Relaxed structures: In3Te2

The outermost plane of In on both faces of a (11-20) film of In3Te2 was replaced by Al, Sc or Ga. The film has 20 atoms in its cell. They relaxed, at the in-plane lattice that an earlier step gave it.

A (11-20) film of In3Te2, about 9 Å thick, relaxed in PBEsol:
20
Lattice="9.5209 -0.0078 0 -1.9525 7.2198 0 0 0 19.4715" pbc="T T F"
Te 7.343 0.547 6.28
Te 0.226 6.665 6.28
In -0.976 3.61 6.416
In 3.294 2.122 6.899
In 4.275 5.09 6.899
In 0 0 8.241
In 5.631 1.303 8.524
In 1.937 5.909 8.524
Te 1.048 2.939 8.703
Te 6.52 4.273 8.703
Te 7.496 0.663 10.769
Te 0.072 6.549 10.769
In 2.914 2.299 10.948
In 4.655 4.913 10.948
In -0.976 3.61 11.23
In 5.251 1.48 12.573
In 2.317 5.732 12.573
In 0 0 13.055
Te 1.202 3.055 13.191
Te 6.366 4.157 13.191

A (11-20) film of In3Te2, about 9 Å thick, relaxed in r2SCAN:
20
Lattice="9.5209 -0.0078 0 -1.9525 7.2198 0 0 0 19.4715" pbc="T T F"
Te 7.332 0.513 6.196
Te 0.236 6.699 6.196
In -0.976 3.61 6.352
In 3.312 2.135 6.836
In 4.257 5.077 6.836
In 0 0 8.191
In 5.648 1.291 8.463
In 1.92 5.921 8.463
Te 1.085 2.946 8.679
Te 6.484 4.266 8.679
Te 7.46 0.657 10.793
Te 0.108 6.555 10.793
In 2.897 2.311 11.008
In 4.672 4.901 11.008
In -0.976 3.61 11.281
In 5.233 1.467 12.635
In 2.336 5.745 12.635
In 0 0 13.119
Te 1.212 3.089 13.275
Te 6.356 4.123 13.275

A (11-20) film of In3Te2, about 9 Å thick, with Al for the outermost In, relaxed in PBEsol:
20
Lattice="9.5209 -0.0078 0 -1.9525 7.2198 0 0 0 19.9113" pbc="T T F"
Te 7.591 1.357 6.567
In 3.079 1.742 6.584
In 4.49 5.47 6.584
Te -0.022 5.855 6.567
Al -0.976 3.61 7.687
In 0 0 8.582
In 5.385 1.512 8.605
In 2.183 5.7 8.605
Te 1.344 2.781 8.898
Te 6.224 4.431 8.898
Te 7.201 0.821 11.013
Te 0.368 6.391 11.013
In 3.16 2.09 11.306
In -0.976 3.61 11.329
In 4.409 5.122 11.306
Al 0 0 12.224
In 5.466 1.861 13.328
Te 0.954 2.245 13.345
Te 6.614 4.967 13.345
In 2.102 5.352 13.328

A (11-20) film of In3Te2, about 9 Å thick, with Al for the outermost In, relaxed in r2SCAN:
20
Lattice="9.5209 -0.0078 0 -1.9525 7.2198 0 0 0 19.9113" pbc="T T F"
Te 7.611 1.395 6.41
Te -0.043 5.817 6.41
In 3.066 1.974 6.552
In 4.502 5.238 6.552
Al -0.976 3.61 7.56
In 0 0 8.461
In 5.441 1.485 8.471
In 2.128 5.727 8.471
Te 1.28 2.818 8.912
Te 6.289 4.394 8.912
Te 7.265 0.784 11
Te 0.303 6.428 11
In 3.104 2.117 11.44
In -0.976 3.61 11.45
In 4.465 5.095 11.44
Al 0 0 12.351
In 5.478 1.628 13.359
In 2.09 5.584 13.359
Te 0.933 2.207 13.501
Te 6.635 5.005 13.501

A (11-20) film of In3Te2, about 9 Å thick, with Sc for the outermost In, relaxed in PBEsol:
20
Lattice="9.5209 -0.0078 0 -1.9525 7.2198 0 0 0 19.9113" pbc="T T F"
In 3.216 1.64 6.439
In 4.352 5.572 6.439
Te 7.756 1.203 6.792
Te -0.187 6.009 6.792
Sc -0.976 3.61 8.114
In 5.387 1.453 8.608
In 2.182 5.759 8.608
In 0 0 8.831
Te 1.645 2.785 8.801
Te 5.923 4.427 8.801
Te 6.899 0.818 11.11
In -0.976 3.61 11.08
Te 0.669 6.394 11.11
In 3.158 2.149 11.303
In 4.411 5.063 11.303
Sc 0 0 11.798
Te 0.789 2.399 13.119
Te 6.779 4.813 13.119
In 5.328 1.962 13.472
In 2.24 5.25 13.472

A (11-20) film of In3Te2, about 9 Å thick, with Sc for the outermost In, relaxed in r2SCAN:
20
Lattice="9.5209 -0.0078 0 -1.9525 7.2198 0 0 0 19.9113" pbc="T T F"
In 3.06 1.696 6.358
In 4.508 5.516 6.358
Te 7.795 1.279 6.688
Te -0.226 5.933 6.688
Sc -0.976 3.61 8.205
In 5.375 1.457 8.427
In 2.194 5.755 8.427
In 0 0 8.725
Te 1.684 2.792 8.887
Te 5.885 4.42 8.887
Te 6.861 0.81 11.024
Te 0.707 6.402 11.024
In -0.976 3.61 11.186
In 3.17 2.145 11.485
In 4.399 5.067 11.485
Sc 0 0 11.707
Te 0.75 2.323 13.224
Te 6.818 4.889 13.224
In 5.485 1.906 13.554
In 2.084 5.306 13.554

A (11-20) film of In3Te2, about 9 Å thick, with Ga for the outermost In, relaxed in PBEsol:
20
Lattice="9.5209 -0.0078 0 -1.9525 7.2198 0 0 0 19.9113" pbc="T T F"
Te 7.38 0.68 6.543
Te 0.189 6.532 6.543
Ga -0.976 3.61 6.903
In 3.278 2.064 7.046
In 4.29 5.148 7.046
In 0 0 8.45
In 5.608 1.332 8.771
In 1.961 5.88 8.771
Te 1.046 2.892 8.905
Te 6.522 4.32 8.905
Te 7.499 0.71 11.006
Te 0.07 6.502 11.006
In 2.937 2.271 11.14
In 4.632 4.941 11.14
In -0.976 3.61 11.462
In 5.266 1.538 12.865
In 2.302 5.674 12.865
Ga 0 0 13.008
Te 1.165 2.922 13.368
Te 6.403 4.29 13.368

A (11-20) film of In3Te2, about 9 Å thick, with Ga for the outermost In, relaxed in r2SCAN:
20
Lattice="9.5209 -0.0078 0 -1.9525 7.2198 0 0 0 19.9113" pbc="T T F"
Te 7.364 0.661 6.461
Te 0.205 6.551 6.461
Ga -0.976 3.61 6.864
In 3.299 2.076 6.964
In 4.269 5.136 6.964
In 0 0 8.365
In 5.618 1.331 8.719
In 1.951 5.881 8.719
Te 1.079 2.876 8.878
Te 6.489 4.336 8.878
Te 7.465 0.726 11.033
Te 0.103 6.486 11.033
In 2.927 2.271 11.192
In 4.641 4.941 11.192
In -0.976 3.61 11.546
In 5.245 1.526 12.947
In 2.323 5.686 12.947
Ga 0 0 13.047
Te 1.181 2.941 13.45
Te 6.387 4.271 13.45
